Relaxed structures: WAu

In WAu, every Au atom was replaced by Ti, Nb or Ag. Each began in the structure of WAu, and the atoms and the lattice relaxed within its symmetry.

WAu (Pm-3m), relaxed in PBE (GPAW):
{"group": "Pm-3m", "cell": {"a": 3.236}, "sites": [["Au", "1b", 0.5, 0.5, 0.5], ["W", "1a", 0, 0, 0]]}

AgW (Pm-3m), unstable to distortion according to a learned potential, relaxed in PBE (GPAW):
{"group": "Pm-3m", "cell": {"a": 3.214}, "sites": [["Ag", "1b", 0.5, 0.5, 0.5], ["W", "1a", 0, 0, 0]]}
